Relaxed structures: MgTe

In MgTe, one Mg atom in 27 was replaced by Ag or Au. All runs used one cell of 54 atoms, in which the atoms and the lattice relaxed.

MgTe (F-43m), relaxed in B1WC (VASP):
{"group": "F-43m", "cell": {"a": 6.42}, "sites": [["Mg", "4a", 0, 0, 0], ["Te", "4d", 0.25, 0.25, 0.75]]}

Ag substituting for Mg in MgTe (F-43m), 1 in 27, spin-polarized, relaxed in r2SCAN (our DFT code):
{"group": "F-43m", "cell": {"a": 19.39}, "sites": [["Ag", "4a", 0, 0, 0], ["Mg", "16e", 0.1666, 0.1666, 0.3334], ["Mg", "16e", 0.1667, 0.1667, 0.6667], ["Mg", "24f", 0, 0, 0.3333], ["Mg", "48h", 0.0002, 0.1663, 0.8337], ["Te", "4d", 0.25, 0.25, 0.75], ["Te", "16e", 0.0833, 0.0833, 0.4167], ["Te", "16e", 0.0835, 0.0835, 0.0835], ["Te", "24g", 0.0833, 0.25, 0.25], ["Te", "48h", 0.0833, 0.0833, 0.7499]]}

Ag substituting for Mg in MgTe (F-43m), 1 in 27, spin-polarized, relaxed in PBEsol (our DFT code) (doubtful):
{"group": "F-43m", "cell": {"a": 19.3}, "sites": [["Ag", "4a", 0, 0, 0], ["Mg", "16e", 0.1666, 0.1666, 0.3334], ["Mg", "16e", 0.1667, 0.1667, 0.6667], ["Mg", "24f", 0, 0, 0.3333], ["Mg", "48h", 0.0001, 0.1661, 0.1661], ["Te", "4d", 0.25, 0.25, 0.75], ["Te", "16e", 0.0824, 0.0824, 0.0824], ["Te", "16e", 0.0833, 0.0833, 0.4167], ["Te", "24g", 0.0832, 0.25, 0.25], ["Te", "48h", 0.0833, 0.0833, 0.75]]}

Au substituting for Mg in MgTe (F-43m), 1 in 27, spin-polarized, relaxed in r2SCAN (our DFT code):
{"group": "F-43m", "cell": {"a": 19.379}, "sites": [["Au", "4a", 0, 0, 0], ["Mg", "16e", 0.1667, 0.1667, 0.3333], ["Mg", "16e", 0.1667, 0.1667, 0.6667], ["Mg", "24f", 0, 0, 0.3334], ["Mg", "48h", 0.0003, 0.1662, 0.8338], ["Te", "4d", 0.25, 0.25, 0.75], ["Te", "16e", 0.0824, 0.0824, 0.0824], ["Te", "16e", 0.0833, 0.0833, 0.4167], ["Te", "24g", 0.0832, 0.25, 0.25], ["Te", "48h", 0.0833, 0.0833, 0.7499]]}

Au substituting for Mg in MgTe (F-43m), 1 in 27, spin-polarized, relaxed in PBEsol (our DFT code):
{"group": "F-43m", "cell": {"a": 19.293}, "sites": [["Au", "4a", 0, 0, 0], ["Mg", "16e", 0.1667, 0.1667, 0.6667], ["Mg", "16e", 0.1667, 0.1667, 0.3333], ["Mg", "24f", 0, 0, 0.3334], ["Mg", "48h", 0.0001, 0.166, 0.834], ["Te", "4d", 0.25, 0.25, 0.75], ["Te", "16e", 0.0817, 0.0817, 0.0817], ["Te", "16e", 0.0833, 0.0833, 0.4167], ["Te", "24g", 0.0831, 0.25, 0.25], ["Te", "48h", 0.0833, 0.0833, 0.75]]}
